Relaxed structures: GaAlAsSb

In GaAlAsSb, one Ga atom in 8 (next to 4 As) was replaced by Mg, Zn or Pb. All runs used one cell of 32 atoms, in which the atoms and the lattice relaxed.

GaAlAsSb (R3m), relaxed in r2SCAN+SOC:
{"group": "R3m", "cell": {"a": 4.188, "c": 41.015}, "sites": [["Al", "3a", 0, 0, 0.5051], ["Al", "3a", 0, 0, 0.995], ["As", "3a", 0, 0, 0.1897], ["As", "3a", 0, 0, 0.935], ["Ga", "3a", 0, 0, 0.25], ["Ga", "3a", 0, 0, 0.7498], ["Sb", "3a", 0, 0, 0.4399], ["Sb", "3a", 0, 0, 0.6856]]}

Mg substituting for Ga (next to 4 As) in GaAlAsSb (R3m), 1 in 8, relaxed in r2SCAN:
{"group": "R3m", "cell": {"a": 8.364, "c": 41.343}, "sites": [["Al", "3a", 0, 0, 0.0063], ["Al", "3a", 0, 0, 0.4941], ["Al", "9b", 0.0021, 0.501, 0.4947], ["Al", "9b", 0.0042, 0.5021, 0.0062], ["As", "3a", 0, 0, 0.0655], ["As", "3a", 0, 0, 0.8127], ["As", "9b", 0.0003, 0.5002, 0.8098], ["As", "9b", 0.0073, 0.5036, 0.0646], ["Ga", "3a", 0, 0, 0.2504], ["Ga", "9b", 0.1668, 0.3337, 0.584], ["Ga", "9b", 0.17, 0.34, 0.0827], ["Mg", "3a", 0, 0, 0.7504], ["Sb", "3a", 0, 0, 0.313], ["Sb", "3a", 0, 0, 0.5596], ["Sb", "9b", 0.0007, 0.5004, 0.3143], ["Sb", "9b", 0.1673, 0.3346, 0.8931]]}

Mg substituting for Ga (next to 4 As) in GaAlAsSb (R3m), 1 in 8, relaxed in PBEsol:
{"group": "R3m", "cell": {"a": 8.343, "c": 41.246}, "sites": [["Al", "3a", 0, 0, 0.0059], ["Al", "3a", 0, 0, 0.4937], ["Al", "9b", 0.1675, 0.3351, 0.3387], ["Al", "9b", 0.1689, 0.3377, 0.8271], ["As", "3a", 0, 0, 0.4343], ["As", "3a", 0, 0, 0.6872], ["As", "9b", 0.1669, 0.3338, 0.0235], ["As", "9b", 0.1702, 0.3405, 0.7686], ["Ga", "3a", 0, 0, 0.2497], ["Ga", "9b", 0.0003, 0.5002, 0.2494], ["Ga", "9b", 0.0063, 0.5032, 0.7507], ["Mg", "3a", 0, 0, 0.7496], ["Sb", "3a", 0, 0, 0.1871], ["Sb", "3a", 0, 0, 0.9405], ["Sb", "9b", 0.0013, 0.5006, 0.9403], ["Sb", "9b", 0.1671, 0.3342, 0.5191]]}

Mg substituting for Ga (next to 4 As) in GaAlAsSb (R3m), 1 in 8, relaxed in r2SCAN+SOC:
{"group": "R3m", "cell": {"a": 8.37, "c": 41.281}, "sites": [["Al", "3a", 0, 0, 0.5061], ["Al", "3a", 0, 0, 0.9941], ["Al", "9b", 0.002, 0.501, 0.9946], ["Al", "9b", 0.0042, 0.5021, 0.5061], ["As", "3a", 0, 0, 0.3128], ["As", "3a", 0, 0, 0.5655], ["As", "9b", 0.0003, 0.5002, 0.3099], ["As", "9b", 0.0073, 0.5037, 0.5646], ["Ga", "3a", 0, 0, 0.7503], ["Ga", "9b", 0.1668, 0.3336, 0.0839], ["Ga", "9b", 0.17, 0.34, 0.5826], ["Mg", "3a", 0, 0, 0.2503], ["Sb", "3a", 0, 0, 0.0596], ["Sb", "3a", 0, 0, 0.8131], ["Sb", "9b", 0.0007, 0.5004, 0.8144], ["Sb", "9b", 0.1672, 0.3345, 0.3932]]}

Zn substituting for Ga (next to 4 As) in GaAlAsSb (R3m), 1 in 8, relaxed in r2SCAN:
{"group": "R3m", "cell": {"a": 8.33, "c": 41.241}, "sites": [["Al", "3a", 0, 0, 0.0059], ["Al", "3a", 0, 0, 0.4937], ["Al", "9b", 0.1677, 0.3354, 0.8267], ["Al", "9b", 0.1683, 0.3366, 0.3392], ["As", "3a", 0, 0, 0.4345], ["As", "3a", 0, 0, 0.6899], ["As", "9b", 0.0026, 0.5013, 0.4346], ["As", "9b", 0.1668, 0.3337, 0.0235], ["Ga", "3a", 0, 0, 0.2494], ["Ga", "9b", 0.0004, 0.5002, 0.2493], ["Ga", "9b", 0.0059, 0.503, 0.7505], ["Sb", "3a", 0, 0, 0.1863], ["Sb", "3a", 0, 0, 0.9405], ["Sb", "9b", 0.0006, 0.5003, 0.9405], ["Sb", "9b", 0.1671, 0.3341, 0.519], ["Zn", "3a", 0, 0, 0.7496]]}

Zn substituting for Ga (next to 4 As) in GaAlAsSb (R3m), 1 in 8, relaxed in PBEsol:
{"group": "R3m", "cell": {"a": 8.306, "c": 41.143}, "sites": [["Al", "3a", 0, 0, 0.5059], ["Al", "3a", 0, 0, 0.9936], ["Al", "9b", 0.1677, 0.3355, 0.3266], ["Al", "9b", 0.1683, 0.3366, 0.8392], ["As", "3a", 0, 0, 0.1901], ["As", "3a", 0, 0, 0.9343], ["As", "9b", 0.0038, 0.5019, 0.9343], ["As", "9b", 0.1669, 0.3338, 0.5235], ["Ga", "3a", 0, 0, 0.7495], ["Ga", "9b", 0.0004, 0.5002, 0.7494], ["Ga", "9b", 0.0059, 0.503, 0.2506], ["Sb", "3a", 0, 0, 0.4406], ["Sb", "3a", 0, 0, 0.6864], ["Sb", "9b", 0.0006, 0.5003, 0.4406], ["Sb", "9b", 0.1671, 0.3343, 0.0191], ["Zn", "3a", 0, 0, 0.2497]]}

Zn substituting for Ga (next to 4 As) in GaAlAsSb (R3m), 1 in 8, relaxed in r2SCAN+SOC:
{"group": "R3m", "cell": {"a": 8.335, "c": 41.187}, "sites": [["Al", "3a", 0, 0, 0.0059], ["Al", "3a", 0, 0, 0.4938], ["Al", "9b", 0.1676, 0.3353, 0.8267], ["Al", "9b", 0.1683, 0.3365, 0.3392], ["As", "3a", 0, 0, 0.4345], ["As", "3a", 0, 0, 0.6898], ["As", "9b", 0.0025, 0.5013, 0.4346], ["As", "9b", 0.1668, 0.3337, 0.0235], ["Ga", "3a", 0, 0, 0.2495], ["Ga", "9b", 0.0003, 0.5002, 0.2494], ["Ga", "9b", 0.0059, 0.503, 0.7506], ["Sb", "3a", 0, 0, 0.1862], ["Sb", "3a", 0, 0, 0.9404], ["Sb", "9b", 0.0005, 0.5003, 0.9405], ["Sb", "9b", 0.167, 0.3341, 0.519], ["Zn", "3a", 0, 0, 0.7497]]}

Pb substituting for Ga (next to 4 As) in GaAlAsSb (R3m), 1 in 8, relaxed in r2SCAN:
{"group": "R3m", "cell": {"a": 8.467, "c": 41.154}, "sites": [["Al", "3a", 0, 0, 0.5047], ["Al", "3a", 0, 0, 0.9947], ["Al", "9b", 0.002, 0.501, 0.5042], ["Al", "9b", 0.1695, 0.339, 0.3297], ["As", "3a", 0, 0, 0.1852], ["As", "3a", 0, 0, 0.9345], ["As", "9b", 0.0002, 0.5001, 0.1892], ["As", "9b", 0.1826, 0.3652, 0.2702], ["Ga", "3a", 0, 0, 0.7512], ["Ga", "9b", 0.1668, 0.3336, 0.0829], ["Ga", "9b", 0.1673, 0.3347, 0.5828], ["Pb", "3a", 0, 0, 0.2523], ["Sb", "3a", 0, 0, 0.4394], ["Sb", "3a", 0, 0, 0.6878], ["Sb", "9b", 0.0004, 0.5002, 0.685], ["Sb", "9b", 0.1671, 0.3341, 0.7727]]}

Pb substituting for Ga (next to 4 As) in GaAlAsSb (R3m), 1 in 8, relaxed in PBEsol:
{"group": "R3m", "cell": {"a": 8.449, "c": 41.004}, "sites": [["Al", "3a", 0, 0, 0.0048], ["Al", "3a", 0, 0, 0.4946], ["Al", "9b", 0.002, 0.501, 0.0043], ["Al", "9b", 0.1695, 0.339, 0.8298], ["As", "3a", 0, 0, 0.4343], ["As", "3a", 0, 0, 0.6856], ["As", "9b", 0.0001, 0.5001, 0.6889], ["As", "9b", 0.1828, 0.3656, 0.77], ["Ga", "3a", 0, 0, 0.2516], ["Ga", "9b", 0.1669, 0.3338, 0.583], ["Ga", "9b", 0.1679, 0.3357, 0.0826], ["Pb", "3a", 0, 0, 0.7526], ["Sb", "3a", 0, 0, 0.188], ["Sb", "3a", 0, 0, 0.9394], ["Sb", "9b", 0.0005, 0.5002, 0.185], ["Sb", "9b", 0.1674, 0.3348, 0.2728]]}

Pb substituting for Ga (next to 4 As) in GaAlAsSb (R3m), 1 in 8, relaxed in r2SCAN+SOC:
{"group": "R3m", "cell": {"a": 8.465, "c": 41.141}, "sites": [["Al", "3a", 0, 0, 0.0047], ["Al", "3a", 0, 0, 0.4946], ["Al", "9b", 0.0021, 0.501, 0.0042], ["Al", "9b", 0.1695, 0.3389, 0.8297], ["As", "3a", 0, 0, 0.4345], ["As", "3a", 0, 0, 0.6853], ["As", "9b", 0.0002, 0.5001, 0.6892], ["As", "9b", 0.1825, 0.365, 0.7702], ["Ga", "3a", 0, 0, 0.2512], ["Ga", "9b", 0.1668, 0.3336, 0.5829], ["Ga", "9b", 0.1673, 0.3347, 0.0828], ["Pb", "3a", 0, 0, 0.7523], ["Sb", "3a", 0, 0, 0.1878], ["Sb", "3a", 0, 0, 0.9394], ["Sb", "9b", 0.0004, 0.5002, 0.185], ["Sb", "9b", 0.1671, 0.3342, 0.2727]]}
